Relaxed structures: ScPb2SbO6

A uniaxial stress strained ScPb2SbO6 along [110]. Positive strain is tensile. Indices refer to the conventional cell of the ordered crystal (P4/mmm). The atoms and the rest of the lattice relaxed, so that the only stress is the imposed one.

ScPb2SbO6 (P4/mmm), -1% uniaxial strain along [110], relaxed in PBEsol (VASP):
{"group": "Cmmm", "cell": {"a": 8.008, "b": 8.11, "c": 4.079}, "sites": [["O", "2c", 0, 0.5, 0.5], ["O", "2d", 0, 0, 0.5], ["O", "4g", 0.2423, 0, 0], ["O", "4i", 0, 0.2412, 0], ["Pb", "4f", 0.25, 0.25, 0.5], ["Sb", "2a", 0, 0, 0], ["Sc", "2b", 0, 0.5, 0]]}

ScPb2SbO6 (P4/mmm), -2% uniaxial strain along [110], relaxed in PBEsol (VASP):
{"group": "Cmmm", "cell": {"a": 7.927, "b": 8.132, "c": 4.089}, "sites": [["O", "2c", 0, 0.5, 0.5], ["O", "2d", 0, 0, 0.5], ["O", "4g", 0.243, 0, 0], ["O", "4i", 0, 0.241, 0], ["Pb", "4f", 0.25, 0.25, 0.5], ["Sb", "2a", 0, 0, 0], ["Sc", "2b", 0, 0.5, 0]]}

ScPb2SbO6 (P4/mmm), -3% uniaxial strain along [110], relaxed in PBEsol (VASP):
{"group": "Cmmm", "cell": {"a": 7.846, "b": 8.154, "c": 4.1}, "sites": [["O", "2c", 0, 0.5, 0.5], ["O", "2d", 0, 0, 0.5], ["O", "4g", 0.2438, 0, 0], ["O", "4i", 0, 0.2408, 0], ["Pb", "4f", 0.25, 0.25, 0.5], ["Sb", "2a", 0, 0, 0], ["Sc", "2b", 0, 0.5, 0]]}

ScPb2SbO6 (P4/mmm), -3% uniaxial strain along [110], other dimensions held, relaxed in PBEsol (VASP):
{"group": "Cmmm", "cell": {"a": 7.846, "b": 8.089, "c": 4.069}, "sites": [["O", "2c", 0, 0.5, 0.5], ["O", "2d", 0, 0, 0.5], ["O", "4g", 0.2437, 0, 0], ["O", "4i", 0, 0.2414, 0], ["Pb", "4f", 0.25, 0.25, 0.5], ["Sb", "2a", 0, 0, 0], ["Sc", "2b", 0, 0.5, 0]]}
